Relaxed structures: Sc2SnAs

One point defect at a time was put into Sc2SnAs: Sc-on-As antisite; Sc-on-Sn antisite. The perfect cell has 28 atoms. Its lattice was held, and the atoms relaxed.

Sc2SnAs (R-3m), relaxed in BEEF-vdW (VASP):
{"group": "R-3m", "cell": {"a": 3.783, "c": 22.357}, "sites": [["As", "3b", 0, 0, 0.5], ["Sc", "6c", 0, 0, 0.2365], ["Sn", "3a", 0, 0, 0]]}

Sc2SnAs (R-3m), relaxed in r2SCAN+SOC (our DFT code):
{"group": "R-3m", "cell": {"a": 3.788, "c": 21.937}, "sites": [["As", "3b", 0, 0, 0.5], ["Sc", "6c", 0, 0, 0.2373], ["Sn", "3a", 0, 0, 0]]}

A neutral Sc-on-As antisite in Sc2SnAs (R-3m), 28-atom cell, relaxed in r2SCAN (our DFT code):
{"group": "R-3", "cell": {"a": 10.019, "c": 21.963}, "sites": [["As", "18f", 0.0413, 0.7954, 0.6613], ["Sc", "3a", 0, 0, 0], ["Sc", "6c", 0, 0, 0.2775], ["Sc", "18f", 0.0322, 0.7987, 0.4085], ["Sc", "18f", 0.0401, 0.5876, 0.5856], ["Sn", "3b", 0, 0, 0.5], ["Sn", "18f", 0.0693, 0.861, 0.1646]]}

A neutral Sc-on-As antisite in Sc2SnAs (R-3m), 28-atom cell, relaxed in PBEsol (our DFT code):
{"group": "R-3", "cell": {"a": 9.818, "c": 22.09}, "sites": [["As", "18f", 0.0422, 0.7934, 0.6615], ["Sc", "3a", 0, 0, 0], ["Sc", "6c", 0, 0, 0.2772], ["Sc", "18f", 0.0327, 0.8007, 0.4069], ["Sc", "18f", 0.0444, 0.5871, 0.5857], ["Sn", "3b", 0, 0, 0.5], ["Sn", "18f", 0.0728, 0.859, 0.1664]]}

A neutral Sc-on-As antisite in Sc2SnAs (R-3m), 28-atom cell, relaxed in BEEF-vdW (VASP):
{"group": "R-3", "cell": {"a": 10.009, "c": 22.357}, "sites": [["As", "18f", 0.0424, 0.2477, 0.1617], ["Sc", "3b", 0, 0, 0.5], ["Sc", "6c", 0, 0, 0.2232], ["Sc", "18f", 0.0334, 0.2326, 0.9065], ["Sc", "18f", 0.0446, 0.4566, 0.086], ["Sn", "3a", 0, 0, 0], ["Sn", "18f", 0.072, 0.2143, 0.6659]]}

A neutral Sc-on-As antisite in Sc2SnAs (R-3m), 28-atom cell, relaxed in r2SCAN+SOC (our DFT code):
{"group": "R-3", "cell": {"a": 10.023, "c": 21.937}, "sites": [["As", "18f", 0.0414, 0.2457, 0.1614], ["Sc", "3b", 0, 0, 0.5], ["Sc", "6c", 0, 0, 0.2227], ["Sc", "18f", 0.0324, 0.2337, 0.9085], ["Sc", "18f", 0.0403, 0.4524, 0.0856], ["Sn", "3a", 0, 0, 0], ["Sn", "18f", 0.0687, 0.2084, 0.6644]]}

A neutral Sc-on-Sn antisite in Sc2SnAs (R-3m), 28-atom cell, relaxed in r2SCAN (our DFT code):
{"group": "R-3", "cell": {"a": 10.019, "c": 21.963}, "sites": [["As", "3b", 0, 0, 0.5], ["As", "18f", 0.0531, 0.8142, 0.171], ["Sc", "3a", 0, 0, 0], ["Sc", "6c", 0, 0, 0.2486], ["Sc", "18f", 0.043, 0.8094, 0.4275], ["Sc", "18f", 0.052, 0.8132, 0.8963], ["Sn", "18f", 0.0608, 0.6034, 0.3319]]}

A neutral Sc-on-Sn antisite in Sc2SnAs (R-3m), 28-atom cell, relaxed in PBEsol (our DFT code):
{"group": "R-3", "cell": {"a": 9.818, "c": 22.09}, "sites": [["As", "3b", 0, 0, 0.5], ["As", "18f", 0.054, 0.8153, 0.1706], ["Sc", "3a", 0, 0, 0], ["Sc", "6c", 0, 0, 0.2471], ["Sc", "18f", 0.0416, 0.8083, 0.4284], ["Sc", "18f", 0.0535, 0.8133, 0.8967], ["Sn", "18f", 0.0605, 0.7901, 0.6651]]}

A neutral Sc-on-Sn antisite in Sc2SnAs (R-3m), 28-atom cell, relaxed in BEEF-vdW (VASP):
{"group": "R-3", "cell": {"a": 10.009, "c": 22.357}, "sites": [["As", "3b", 0, 0, 0.5], ["As", "18f", 0.0533, 0.239, 0.1711], ["Sc", "3a", 0, 0, 0], ["Sc", "6c", 0, 0, 0.2472], ["Sc", "18f", 0.0417, 0.2334, 0.4285], ["Sc", "18f", 0.0524, 0.238, 0.8965], ["Sn", "18f", 0.0613, 0.2708, 0.6652]]}

A neutral Sc-on-Sn antisite in Sc2SnAs (R-3m), 28-atom cell, relaxed in r2SCAN+SOC (our DFT code):
{"group": "R-3", "cell": {"a": 10.023, "c": 21.937}, "sites": [["As", "3b", 0, 0, 0.5], ["As", "18f", 0.0531, 0.239, 0.1709], ["Sc", "3a", 0, 0, 0], ["Sc", "6c", 0, 0, 0.2485], ["Sc", "18f", 0.0433, 0.2337, 0.4274], ["Sc", "18f", 0.0519, 0.239, 0.8964], ["Sn", "18f", 0.061, 0.4577, 0.3319]]}
